Relaxed structures: YSc2InN

In YSc2InN, every N atom was replaced by C, P or As. Each began in the structure of YSc2InN, and the atoms and the lattice relaxed within its symmetry.

YSc2InN (P4/mmm), relaxed in r2SCAN+rVV10 (VASP):
{"group": "P4/mmm", "cell": {"a": 4.5, "c": 4.736}, "sites": [["In", "1c", 0.5, 0.5, 0], ["N", "1b", 0, 0, 0.5], ["Sc", "2e", 0, 0.5, 0.5], ["Y", "1a", 0, 0, 0]]}

YSc2InN (P4/mmm), relaxed in mBEEF (VASP):
{"group": "P4/mmm", "cell": {"a": 4.522, "c": 4.733}, "sites": [["In", "1c", 0.5, 0.5, 0], ["N", "1b", 0, 0, 0.5], ["Sc", "2e", 0, 0.5, 0.5], ["Y", "1a", 0, 0, 0]]}

YSc2InN (P4/mmm), relaxed in BLYP (SIESTA):
{"group": "P4/mmm", "cell": {"a": 4.569, "c": 4.832}, "sites": [["In", "1c", 0.5, 0.5, 0], ["N", "1b", 0, 0, 0.5], ["Sc", "2e", 0, 0.5, 0.5], ["Y", "1a", 0, 0, 0]]}

YSc2InC (P4/mmm), relaxed in PBEsol (VASP):
{"group": "P4/mmm", "cell": {"a": 4.548, "c": 4.81}, "sites": [["C", "1b", 0, 0, 0.5], ["In", "1c", 0.5, 0.5, 0], ["Sc", "2e", 0, 0.5, 0.5], ["Y", "1a", 0, 0, 0]]}

YSc2InC (P4/mmm), relaxed in mBEEF (VASP):
{"group": "P4/mmm", "cell": {"a": 4.602, "c": 4.864}, "sites": [["C", "1b", 0, 0, 0.5], ["In", "1c", 0.5, 0.5, 0], ["Sc", "2e", 0, 0.5, 0.5], ["Y", "1a", 0, 0, 0]]}

YSc2InP (P4/mmm), unstable to distortion according to a learned potential, relaxed in PBEsol (VASP):
{"group": "P4/mmm", "cell": {"a": 4.868, "c": 5.152}, "sites": [["In", "1c", 0.5, 0.5, 0], ["P", "1b", 0, 0, 0.5], ["Sc", "2e", 0, 0.5, 0.5], ["Y", "1a", 0, 0, 0]]}

YSc2InP (P4/mmm), unstable to distortion according to a learned potential, relaxed in mBEEF (VASP):
{"group": "P4/mmm", "cell": {"a": 4.931, "c": 5.207}, "sites": [["In", "1c", 0.5, 0.5, 0], ["P", "1b", 0, 0, 0.5], ["Sc", "2e", 0, 0.5, 0.5], ["Y", "1a", 0, 0, 0]]}

YSc2InAs (P4/mmm), unstable to distortion according to a learned potential, relaxed in PBEsol (VASP):
{"group": "P4/mmm", "cell": {"a": 4.977, "c": 5.268}, "sites": [["As", "1b", 0, 0, 0.5], ["In", "1c", 0.5, 0.5, 0], ["Sc", "2e", 0, 0.5, 0.5], ["Y", "1a", 0, 0, 0]]}

YSc2InAs (P4/mmm), unstable to distortion according to a learned potential, relaxed in r2SCAN+rVV10 (VASP):
{"group": "P4/mmm", "cell": {"a": 5.011, "c": 5.305}, "sites": [["As", "1b", 0, 0, 0.5], ["In", "1c", 0.5, 0.5, 0], ["Sc", "2e", 0, 0.5, 0.5], ["Y", "1a", 0, 0, 0]]}

YSc2InAs (P4/mmm), unstable to distortion according to a learned potential, relaxed in mBEEF (VASP):
{"group": "P4/mmm", "cell": {"a": 5.031, "c": 5.315}, "sites": [["As", "1b", 0, 0, 0.5], ["In", "1c", 0.5, 0.5, 0], ["Sc", "2e", 0, 0.5, 0.5], ["Y", "1a", 0, 0, 0]]}

YSc2InAs (P4/mmm), unstable to distortion according to a learned potential, relaxed in BLYP (SIESTA):
{"group": "P4/mmm", "cell": {"a": 5.097, "c": 5.413}, "sites": [["As", "1b", 0, 0, 0.5], ["In", "1c", 0.5, 0.5, 0], ["Sc", "2e", 0, 0.5, 0.5], ["Y", "1a", 0, 0, 0]]}
